Relaxed structures: SrLa5Au6

In SrLa5Au6, one Au atom in 18 (next to 6 Au, 6 La and 2 Sr) was replaced by Ga, Ag or Pt. All runs used one cell of 36 atoms, in which the atoms and the lattice relaxed.

SrLa5Au6 (C2/m), relaxed in r2SCAN:
{"group": "C2/m", "cell": {"a": 5.347, "b": 16.072, "c": 7.53, "beta": 90.0}, "sites": [["Au", "4i", 0.0001, 0.5, 0.2647], ["Au", "8j", 0.0001, 0.1727, 0.2521], ["La", "2c", 0, 0, 0.5], ["La", "4g", 0, 0.3372, 0], ["La", "4h", 0, 0.3341, 0.5], ["Sr", "2a", 0, 0, 0]]}

SrLa5Au6 (C2/m), relaxed in PBEsol:
{"group": "C2/m", "cell": {"a": 5.272, "b": 15.862, "c": 7.429, "beta": 90.02}, "sites": [["Au", "4i", 0.0001, 0.5, 0.7344], ["Au", "8j", 0.0001, 0.1733, 0.7493], ["La", "2c", 0, 0, 0.5], ["La", "4g", 0, 0.3381, 0], ["La", "4h", 0, 0.3342, 0.5], ["Sr", "2a", 0, 0, 0]]}

SrLa5Au6 (C2/m), relaxed in r2SCAN+rVV10:
{"group": "C2/m", "cell": {"a": 5.316, "b": 15.97, "c": 7.478, "beta": 90.0}, "sites": [["Au", "4i", 0.0001, 0.5, 0.2638], ["Au", "8j", 0.0002, 0.1724, 0.2518], ["La", "2c", 0, 0, 0.5], ["La", "4g", 0, 0.3375, 0], ["La", "4h", 0, 0.3341, 0.5], ["Sr", "2a", 0, 0, 0]]}

SrLa5Au6 (C2/m), relaxed in HSE06:
{"group": "C2/m", "cell": {"a": 5.368, "b": 16.126, "c": 7.556, "beta": 90.0}, "sites": [["Au", "4i", 0.0002, 0.5, 0.734], ["Au", "8j", 0.0002, 0.1729, 0.7469], ["La", "2c", 0, 0, 0.5], ["La", "4g", 0, 0.3367, 0], ["La", "4h", 0, 0.334, 0.5], ["Sr", "2a", 0, 0, 0]]}

Ga substituting for Au (next to 6 Au, 6 La and 2 Sr) in SrLa5Au6 (C2/m), 1 in 18, relaxed in r2SCAN:
36
Lattice="-5.3482 0 7.536 8.0218 -8.0337 -0.0003 8.0218 8.0337 -0.0003" pbc="T T T"
La 2.676 -2.613 0.006
La 8.019 -2.614 0.008
La 13.366 -2.62 0.01
La 2.676 2.613 0.006
La 8.019 2.614 0.008
La 13.366 2.62 0.01
Au 8.048 -5.307 1.902
Au 5.322 -2.725 1.91
Au 10.695 -2.744 1.89
Au 5.322 2.725 1.91
Au 10.695 2.744 1.89
Au 8.048 5.307 1.902
Ga 2.673 0 1.963
Au 8.035 0 2.011
Au 13.36 0 1.989
La 5.353 -5.363 3.763
La 2.673 -2.701 3.784
La 8.02 -2.675 3.759
La -0.008 0 3.763
La 5.353 0 3.758
La 10.706 0 3.763
La 2.673 2.701 3.784
La 8.02 2.675 3.759
La 5.353 5.363 3.763
Au 2.681 0 5.456
Au 8.019 0 5.533
Au -0.006 -2.789 5.65
Au 5.357 -2.773 5.641
Au -2.676 0 5.58
Au -0.006 2.789 5.65
Au 5.357 2.773 5.641
Au 2.666 -5.267 5.659
Au 2.666 5.267 5.659
Sr 0.029 0 7.512
Sr 5.335 0 7.52
Sr 10.675 0 7.518

Ga substituting for Au (next to 6 Au, 6 La and 2 Sr) in SrLa5Au6 (C2/m), 1 in 18, relaxed in PBEsol:
36
Lattice="-5.2732 0 7.4332 7.91 -7.924 0.0002 7.91 7.924 0.0002" pbc="T T T"
La 7.902 -2.57 0.011
La 13.184 -2.574 0.019
La 7.902 2.57 0.011
La 13.184 2.574 0.019
Au 7.963 -5.245 1.873
Au 5.224 -2.675 1.877
Au 10.543 -2.713 1.852
Ga 2.636 0 1.948
Au 5.224 2.675 1.877
Au 10.543 2.713 1.852
Au 7.963 5.245 1.873
Au 7.927 0 1.984
Au 13.17 0 1.967
La 5.282 -5.288 3.706
La 2.637 -2.674 3.742
La 7.905 -2.639 3.701
La -0.017 0 3.721
La 5.287 0 3.71
La 10.558 0 3.715
La 7.905 2.639 3.701
La 2.637 2.674 3.742
La 5.282 5.288 3.706
Au 2.646 0 5.359
Au -2.644 0 5.508
Au 7.913 0 5.454
Au 2.623 -5.2 5.591
Au -0.007 -2.765 5.581
Au 5.29 -2.74 5.574
Au 5.29 2.74 5.574
Au -0.007 2.765 5.581
Au 2.623 5.2 5.591
La -2.635 -2.576 7.429
Sr 0.033 0 7.406
Sr 5.258 0 7.415
Sr 10.526 0 7.421
La -2.635 2.576 7.429

Ga substituting for Au (next to 6 Au, 6 La and 2 Sr) in SrLa5Au6 (C2/m), 1 in 18, relaxed in r2SCAN+rVV10:
36
Lattice="-5.3155 0 7.4853 7.9729 -7.9821 -0.0003 7.9729 7.9821 -0.0003" pbc="T T T"
La 2.66 -2.595 0.006
La 7.969 -2.592 0.009
La 13.285 -2.599 0.011
La 2.66 2.595 0.006
La 7.969 2.592 0.009
La 13.285 2.599 0.011
Au 7.998 -5.277 1.884
Au 5.29 -2.705 1.893
Au 10.629 -2.721 1.873
Ga 2.657 0 1.949
Au 5.29 2.705 1.893
Au 10.629 2.721 1.873
Au 7.998 5.277 1.884
Au 7.987 0 1.996
Au 13.279 0 1.971
La 5.32 -5.328 3.737
La 7.972 -2.66 3.733
La -0.009 0 3.738
La 5.321 0 3.733
La 10.642 0 3.741
La 7.972 2.66 3.733
La 5.32 5.328 3.737
La 2.656 -2.686 3.758
La 2.656 2.686 3.758
Au 2.665 0 5.422
Au -2.658 0 5.548
Au 7.97 0 5.499
Au 2.65 -5.238 5.626
Au -0.007 -2.764 5.613
Au 5.324 -2.749 5.605
Au 5.324 2.749 5.605
Au -0.007 2.764 5.613
Au 2.65 5.238 5.626
Sr 0.03 0 7.463
Sr 5.301 0 7.47
Sr 10.61 0 7.469

Ga substituting for Au (next to 6 Au, 6 La and 2 Sr) in SrLa5Au6 (C2/m), 1 in 18, relaxed in HSE06:
36
Lattice="-5.3718 0 7.5611 8.0569 -8.0542 -0.0005 8.0569 8.0542 -0.0005" pbc="T T T"
La 2.688 -2.625 0.003
La 8.053 -2.624 0.008
La 13.425 -2.633 0.01
La 2.688 2.625 0.003
La 8.053 2.624 0.008
La 13.425 2.633 0.01
Au 8.09 -5.321 1.916
Au 10.742 -2.755 1.9
Au 5.338 -2.73 1.925
Au 5.338 2.73 1.925
Au 10.742 2.755 1.9
Au 8.09 5.321 1.916
Ga 2.685 0 1.985
Au 8.069 0 2.033
Au 13.419 0 2.007
La 5.375 -5.373 3.775
La 2.684 -2.714 3.799
La 8.056 -2.685 3.771
La -0.014 0 3.778
La 5.383 0 3.774
La 10.753 0 3.774
La 2.684 2.714 3.799
La 8.056 2.685 3.771
La 5.375 5.373 3.775
Au 2.692 0 5.447
Au 8.058 0 5.539
Au -2.689 0 5.587
Au 2.677 -5.278 5.672
Au -0.004 -2.799 5.66
Au 5.379 -2.782 5.653
Au -0.004 2.799 5.66
Au 5.379 2.782 5.653
Au 2.677 5.278 5.672
Sr 0.03 0 7.538
Sr 5.358 0 7.547
Sr 10.722 0 7.544

Ag substituting for Au (next to 6 Au, 6 La and 2 Sr) in SrLa5Au6 (C2/m), 1 in 18, relaxed in r2SCAN:
36
Lattice="-5.352 0 7.5309 8.0284 -8.0399 0.0003 8.0284 8.0399 0.0003" pbc="T T T"
La 8.02 -2.621 0.013
La 13.389 -2.619 0.01
La 8.02 2.621 0.013
La 13.389 2.619 0.01
Au 8.09 -5.319 1.911
Au 10.704 -2.759 1.901
Au 5.294 -2.718 1.907
Au 5.294 2.718 1.907
Au 10.704 2.759 1.901
Au 8.09 5.319 1.911
Ag 2.675 0 1.979
Au 8.041 0 1.987
Au 13.371 0 1.99
La 5.358 -5.366 3.751
La 2.678 -2.698 3.794
La 8.022 -2.672 3.754
La -0.038 0 3.79
La 5.385 0 3.781
La 10.712 0 3.765
La 2.678 2.698 3.794
La 8.022 2.672 3.754
La 5.358 5.366 3.751
Au 2.676 0 5.464
Au 8.044 0 5.543
Au 2.664 -5.28 5.625
Au 0.003 -2.793 5.636
Au 5.36 -2.762 5.637
Au -2.691 0 5.584
Au 0.003 2.793 5.636
Au 5.36 2.762 5.637
Au 2.664 5.28 5.625
La 5.351 -5.377 7.504
Sr 0.019 0 7.515
Sr 5.347 0 7.527
Sr 10.692 0 7.525
La 5.351 5.377 7.504

Ag substituting for Au (next to 6 Au, 6 La and 2 Sr) in SrLa5Au6 (C2/m), 1 in 18, relaxed in PBEsol:
36
Lattice="-5.2765 0 7.4277 7.9166 -7.9331 0.0013 7.9166 7.9331 0.0013" pbc="T T T"
La 7.908 -2.573 0.012
La 13.204 -2.572 0.016
La 7.908 2.573 0.012
La 13.204 2.572 0.016
Au 7.977 -5.236 1.877
Au 5.223 -2.694 1.872
Au 10.553 -2.737 1.866
Au 5.223 2.694 1.872
Au 10.553 2.737 1.866
Au 7.977 5.236 1.877
Ag 2.639 0 1.961
Au 7.927 0 1.966
Au 13.187 0 1.969
La 5.285 -5.296 3.701
La 2.642 -2.661 3.742
La 7.909 -2.635 3.702
La -0.035 0 3.741
La 5.31 0 3.731
La 10.562 0 3.714
La 7.909 2.635 3.702
La 2.642 2.661 3.742
La 5.285 5.296 3.701
Au 2.641 0 5.393
Au -2.656 0 5.496
Au 7.934 0 5.467
Au 2.625 -5.206 5.56
Au 0.005 -2.763 5.567
Au 5.288 -2.729 5.566
Au 5.288 2.729 5.566
Au 0.005 2.763 5.567
Au 2.625 5.206 5.56
La -2.639 -2.612 7.397
Sr 0.017 0 7.413
Sr 5.273 0 7.426
Sr 10.547 0 7.428
La -2.639 2.612 7.397

Ag substituting for Au (next to 6 Au, 6 La and 2 Sr) in SrLa5Au6 (C2/m), 1 in 18, relaxed in r2SCAN+rVV10:
36
Lattice="-5.3212 0 7.478 7.9821 -7.9885 0.0002 7.9821 7.9885 0.0002" pbc="T T T"
La 7.974 -2.599 0.011
La 13.313 -2.598 0.011
La 7.974 2.599 0.011
La 13.313 2.598 0.011
Au 8.045 -5.289 1.894
Au 5.262 -2.697 1.888
Au 10.642 -2.739 1.886
Au 5.262 2.697 1.888
Au 10.642 2.739 1.886
Au 8.045 5.289 1.894
Ag 2.659 0 1.96
Au 7.995 0 1.968
Au 13.294 0 1.971
La 5.328 -5.332 3.724
La 7.974 -2.655 3.725
La 10.65 0 3.741
La 7.974 2.655 3.725
La 5.328 5.332 3.724
La 2.663 -2.68 3.766
La -0.037 0 3.766
La 5.353 0 3.755
La 2.663 2.68 3.766
Au 2.662 0 5.437
Au 7.998 0 5.511
Au 2.646 -5.252 5.587
Au 0.004 -2.771 5.598
Au 5.33 -2.738 5.599
Au -2.677 0 5.553
Au 5.33 2.738 5.599
Au 0.004 2.771 5.598
Au 2.646 5.252 5.587
La -2.663 -2.641 7.449
La -2.663 2.641 7.449
Sr 0.018 0 7.463
Sr 5.316 0 7.476
Sr 10.63 0 7.474

Ag substituting for Au (next to 6 Au, 6 La and 2 Sr) in SrLa5Au6 (C2/m), 1 in 18, relaxed in HSE06:
36
Lattice="-5.3708 0 7.5623 8.0559 -8.0712 -0.0003 8.0559 8.0712 -0.0003" pbc="T T T"
La 8.049 -2.638 0.01
La 13.433 -2.635 0.006
La 8.049 2.638 0.01
La 13.433 2.635 0.006
Au 8.109 -5.327 1.925
Au 10.741 -2.775 1.917
Au 5.321 -2.743 1.921
Au 5.321 2.743 1.921
Au 10.741 2.775 1.917
Au 8.109 5.327 1.925
Ag 2.684 0 1.986
Au 8.066 0 2.007
Au 13.419 0 2.009
La 5.376 -5.386 3.768
La 2.685 -2.71 3.809
La 8.05 -2.684 3.772
La -0.038 0 3.807
La 5.403 0 3.798
La 10.747 0 3.781
La 2.685 2.71 3.809
La 8.05 2.684 3.772
La 5.376 5.386 3.768
Au 2.686 0 5.486
Au 2.676 -5.294 5.643
Au 0.001 -2.806 5.65
Au 5.375 -2.778 5.648
Au -2.7 0 5.593
Au 8.069 0 5.553
Au 0.001 2.806 5.65
Au 5.375 2.778 5.648
Au 2.676 5.294 5.643
La 5.37 -5.387 7.535
Sr 0.021 0 7.547
La 5.37 5.387 7.535
Sr 5.365 0 7.561
Sr 10.725 0 7.555

Pt substituting for Au (next to 6 Au, 6 La and 2 Sr) in SrLa5Au6 (C2/m), 1 in 18, relaxed in r2SCAN:
36
Lattice="-5.3428 0 7.5142 8.0138 -8.0197 -0.0002 8.0138 8.0197 -0.0002" pbc="T T T"
Sr 0.006 0 0.014
Sr 5.329 0 0.02
La 2.67 -2.53 0.055
La 2.67 2.53 0.055
Au 7.941 -5.2 1.869
Au 5.413 -2.826 1.87
Au 10.688 -2.788 1.887
Au 5.413 2.826 1.87
Au 10.688 2.788 1.887
Au 7.941 5.2 1.869
Au 8.012 0 1.989
Au 13.355 0 1.986
Pt 2.675 0 2.136
La 2.672 -2.596 3.705
La 0.048 0 3.716
La 5.299 0 3.724
La 2.672 2.596 3.705
La 5.332 -5.365 3.776
La 8.026 -2.662 3.766
La 10.68 0 3.763
La 8.026 2.662 3.766
La 5.332 5.365 3.776
Au -2.657 0 5.503
Au 8.007 0 5.521
Au 2.684 -5.238 5.635
Au 5.335 -2.788 5.605
Au -0.007 -2.746 5.616
Au 2.666 0 5.591
Au -0.007 2.746 5.616
Au 5.335 2.788 5.605
Au 2.684 5.238 5.635
La 2.689 -2.613 7.49
La 7.995 -2.615 7.495
Sr 5.349 0 7.506
La 2.689 2.613 7.49
La 7.995 2.615 7.495

Pt substituting for Au (next to 6 Au, 6 La and 2 Sr) in SrLa5Au6 (C2/m), 1 in 18, relaxed in PBEsol:
36
Lattice="-5.263 0 7.4135 7.8957 -7.919 0.0008 7.8957 7.919 0.0008" pbc="T T T"
Sr 0.011 0 0.012
Sr 5.245 0 0.024
La 2.631 -2.487 0.063
La 2.631 2.487 0.063
Au 7.82 -5.121 1.838
Au 5.337 -2.805 1.84
Au 5.337 2.805 1.84
Au 7.82 5.121 1.838
Au 10.532 -2.756 1.853
Au 10.532 2.756 1.853
Au 7.896 0 1.969
Au 13.158 0 1.965
Pt 2.636 0 2.098
La 5.253 -5.303 3.725
La 2.634 -2.564 3.654
La 7.91 -2.627 3.721
La 0.048 0 3.662
La 5.22 0 3.674
La 10.524 0 3.717
La 2.634 2.564 3.654
La 7.91 2.627 3.721
La 5.253 5.303 3.725
Au -2.61 0 5.424
Au 7.884 0 5.436
Au 5.253 -2.773 5.545
Au 2.622 0 5.5
Au 5.253 2.773 5.545
Au 2.65 -5.149 5.57
Au -0.008 -2.72 5.553
Au -0.008 2.72 5.553
Au 2.65 5.149 5.57
La 2.649 -2.559 7.392
La 7.879 -2.564 7.39
Sr 5.271 0 7.405
La 2.649 2.559 7.392
La 7.879 2.564 7.39

Pt substituting for Au (next to 6 Au, 6 La and 2 Sr) in SrLa5Au6 (C2/m), 1 in 18, relaxed in r2SCAN+rVV10:
36
Lattice="-5.3106 0 7.4585 7.9658 -7.9709 -0.0001 7.9658 7.9709 -0.0001" pbc="T T T"
Sr 0.008 0 0.013
Sr 5.295 0 0.023
La 2.655 -2.511 0.057
La 2.655 2.511 0.057
Au 7.889 -5.17 1.854
Au 5.384 -2.807 1.858
Au 10.624 -2.765 1.872
Au 5.384 2.807 1.858
Au 10.624 2.765 1.872
Au 7.889 5.17 1.854
Au 7.964 0 1.968
Au 13.275 0 1.964
Pt 2.66 0 2.098
La 5.299 -5.334 3.748
La 2.655 -2.581 3.677
La 7.98 -2.646 3.742
La 0.046 0 3.687
La 5.269 0 3.698
La 10.616 0 3.737
La 2.655 2.581 3.677
La 7.98 2.646 3.742
La 5.299 5.334 3.748
Au -2.636 0 5.465
Au 7.957 0 5.485
Au 2.67 -5.207 5.599
Au 5.3 -2.768 5.563
Au -0.007 -2.722 5.578
Au 2.648 0 5.55
Au -0.007 2.722 5.578
Au 5.3 2.768 5.563
Au 2.67 5.207 5.599
La 2.673 -2.591 7.436
La 7.946 -2.594 7.437
La 2.673 2.591 7.436
La 7.946 2.594 7.437
Sr 5.316 0 7.45

Pt substituting for Au (next to 6 Au, 6 La and 2 Sr) in SrLa5Au6 (C2/m), 1 in 18, relaxed in HSE06:
36
Lattice="-5.3597 0 7.5384 8.038 -8.0541 -0.0011 8.038 8.0541 -0.0011" pbc="T T T"
La 2.68 -2.562 0.045
Sr 0.017 0 0.017
Sr 5.337 0 0.021
La 2.68 2.562 0.045
Au 7.976 -5.214 1.88
Au 5.423 -2.843 1.88
Au 10.718 -2.802 1.896
Au 5.423 2.843 1.88
Au 10.718 2.802 1.896
Au 7.976 5.214 1.88
Au 8.037 0 2.005
Au 13.395 0 1.997
Pt 2.682 0 2.175
La 2.68 -2.611 3.717
La 0.046 0 3.73
La 5.313 0 3.737
La 2.68 2.611 3.717
La 5.35 -5.386 3.783
La 8.047 -2.675 3.776
La 10.714 0 3.774
La 8.047 2.675 3.776
La 5.35 5.386 3.783
Au -2.667 0 5.509
Au 8.037 0 5.529
Au 2.689 -5.257 5.646
Au -0.007 -2.764 5.628
Au 5.35 -2.805 5.62
Au 2.668 0 5.587
Au -0.007 2.764 5.628
Au 5.35 2.805 5.62
Au 2.689 5.257 5.646
La 2.69 -2.626 7.514
La 8.023 -2.631 7.521
Sr 5.362 0 7.528
La 2.69 2.626 7.514
La 8.023 2.631 7.521
